Relaxed structures: PtPd2Te4Se2

In PtPd2Te4Se2, one Se atom in 6 (next to 3 Pd) was replaced by S or Cl. All runs used one cell of 27 atoms, in which the atoms and the lattice relaxed.

PtPd2Te4Se2 (Cm), relaxed in r2SCAN (VASP):
{"group": "Cm", "cell": {"a": 12.601, "b": 3.948, "c": 8.821, "beta": 96.69}, "sites": [["Pd", "2a", 0.1665, 0.5, 0.3324], ["Pd", "2a", 0.3381, 0, 0.6587], ["Pt", "2a", 0.4954, 0.5, 0.0097], ["Se", "2a", 0.1277, 0.5, 0.0443], ["Se", "2a", 0.2048, 0.5, 0.6204], ["Te", "2a", 0.0176, 0, 0.317], ["Te", "2a", 0.3157, 0, 0.3468], ["Te", "2a", 0.3533, 0, 0.9681], ["Te", "2a", 0.481, 0.5, 0.7025]]}

PtPd2Te4Se2 (Cm), relaxed in PBEsol (Quantum ESPRESSO):
{"group": "Cm", "cell": {"a": 12.084, "b": 3.941, "c": 8.588, "beta": 92.41}, "sites": [["Pd", "2a", 0.1659, 0.5, 0.3327], ["Pd", "2a", 0.3319, 0, 0.6628], ["Pt", "2a", 0.0022, 0, 0.0049], ["Se", "2a", 0.1374, 0.5, 0.0373], ["Se", "2a", 0.1938, 0.5, 0.6284], ["Te", "2a", 0.0155, 0, 0.3169], ["Te", "2a", 0.3169, 0, 0.3489], ["Te", "2a", 0.3525, 0, 0.9761], ["Te", "2a", 0.4838, 0.5, 0.6919]]}

S substituting for Se (next to 3 Pd) in PtPd2Te4Se2 (Cm), 1 in 6, relaxed in r2SCAN (VASP):
27
Lattice="6.3145 -5.8955 -0.2773 -6.3145 -5.8955 0.2773 0.7936 0 -8.812" pbc="T T T"
Te 2.644 -9.838 -8.587
Te 2.651 -5.896 -8.602
Te 2.644 -1.953 -8.587
Te 0.824 -7.873 -6.229
Te 0.824 -3.918 -6.229
Pd 2.557 -9.86 -5.868
Te -5.553 -5.896 -5.933
Pd 2.58 -5.896 -5.897
Pd 2.557 -1.931 -5.868
Se 4.218 -7.882 -5.621
Se 4.218 -3.909 -5.621
S -2.238 -5.896 -5.258
Te 2.59 -5.896 -3.168
Te 6.346 -5.896 -3.062
Te -3.74 -7.872 -2.855
Pd -1.872 -5.896 -2.872
Te -3.74 -3.919 -2.855
Pd -1.839 -9.82 -2.839
Te 0.038 -7.849 -2.805
Te 0.038 -3.942 -2.805
Pd -1.839 -1.971 -2.839
Se -1.546 -5.896 -0.366
Se -1.557 -9.82 -0.335
Se -1.557 -1.971 -0.335
Pt 0.099 -7.862 -0.108
Pt 0.099 -3.929 -0.108
Pt -6.235 -5.896 0.185

S substituting for Se (next to 3 Pd) in PtPd2Te4Se2 (Cm), 1 in 6, relaxed in PBEsol (Quantum ESPRESSO):
27
Lattice="6.0436 -5.8965 -0.0206 -6.0436 -5.8965 0.0206 0.4115 0 -8.5798" pbc="T T T"
Te 2.2 -9.837 -8.372
Te 2.197 -5.896 -8.382
Te 2.2 -1.956 -8.372
Te 0.521 -7.891 -5.948
Te -5.602 -5.896 -5.911
Te 0.521 -3.902 -5.948
Pd 2.32 -5.896 -5.698
Pd -3.733 -7.819 -5.649
Pd -3.733 -3.974 -5.649
Se 3.972 -7.877 -5.397
Se 3.972 -3.916 -5.397
S -2.226 -5.896 -5.299
Te 2.347 -5.896 -3.008
Te -3.707 -7.877 -2.949
Pd -1.898 -5.896 -2.894
Te -3.707 -3.916 -2.949
Pd -1.869 -9.825 -2.847
Pd -1.869 -1.968 -2.847
Te -0.056 -7.85 -2.745
Te 5.988 -5.896 -2.74
Te -0.056 -3.943 -2.745
Se -1.627 -5.896 -0.368
Se -1.636 -9.822 -0.321
Se -1.636 -1.971 -0.321
Pt -0.007 -7.864 -0.059
Pt 6.024 -5.896 -0.06
Pt -0.007 -3.928 -0.059

Cl substituting for Se (next to 3 Pd) in PtPd2Te4Se2 (Cm), 1 in 6, relaxed in r2SCAN (VASP):
27
Lattice="6.3499 -5.9023 -0.2691 -6.3499 -5.9023 0.2691 0.7835 0 -8.8096" pbc="T T T"
Te 2.622 -9.852 -8.598
Te 2.655 -5.902 -8.628
Te 2.622 -1.952 -8.598
Te 0.822 -7.88 -6.223
Te 0.822 -3.924 -6.223
Pd 2.547 -9.813 -5.886
Te -5.568 -5.902 -5.944
Pd 2.554 -5.902 -5.891
Pd 2.547 -1.992 -5.886
Se 4.183 -7.883 -5.614
Se 4.183 -3.922 -5.614
Cl -2.029 -5.902 -5.356
Pd 4.476 -7.881 -3.108
Te 2.595 -5.902 -3.124
Te 6.348 -5.902 -3.068
Pd 4.476 -3.923 -3.108
Te -3.771 -7.86 -2.849
Te 0.031 -7.866 -2.787
Pd -1.843 -5.902 -2.8
Te -3.771 -3.945 -2.849
Te 0.031 -3.939 -2.787
Se -1.57 -9.831 -0.335
Se -1.545 -5.902 -0.341
Se -1.57 -1.974 -0.335
Pt 0.094 -7.871 -0.098
Pt 0.094 -3.934 -0.098
Pt -6.284 -5.902 0.164

Cl substituting for Se (next to 3 Pd) in PtPd2Te4Se2 (Cm), 1 in 6, relaxed in PBEsol (Quantum ESPRESSO):
27
Lattice="6.094 -5.9022 -0.0377 -6.094 -5.9022 0.0377 0.4394 0 -8.6094" pbc="T T T"
Te 2.221 -9.848 -8.409
Te 2.243 -5.902 -8.41
Te 2.221 -1.956 -8.409
Te 0.546 -7.901 -5.973
Te 0.546 -3.903 -5.973
Te -5.597 -5.902 -5.933
Pd 2.317 -9.823 -5.712
Pd 2.326 -5.902 -5.714
Pd 2.317 -1.982 -5.712
Se 3.966 -7.882 -5.412
Cl -2.079 -5.902 -5.405
Se 3.966 -3.922 -5.412
Te 2.374 -5.902 -3.013
Pd -1.888 -9.83 -2.85
Te -3.725 -7.868 -2.947
Te -3.725 -3.937 -2.947
Pd -1.888 -1.974 -2.85
Pd -1.879 -5.902 -2.815
Te 6.024 -5.902 -2.784
Te -0.052 -7.86 -2.736
Te -0.052 -3.944 -2.736
Se -1.637 -9.833 -0.327
Se -1.61 -5.902 -0.341
Se -1.637 -1.972 -0.327
Pt -0.001 -7.87 -0.052
Pt 6.07 -5.902 -0.096
Pt -0.001 -3.934 -0.052
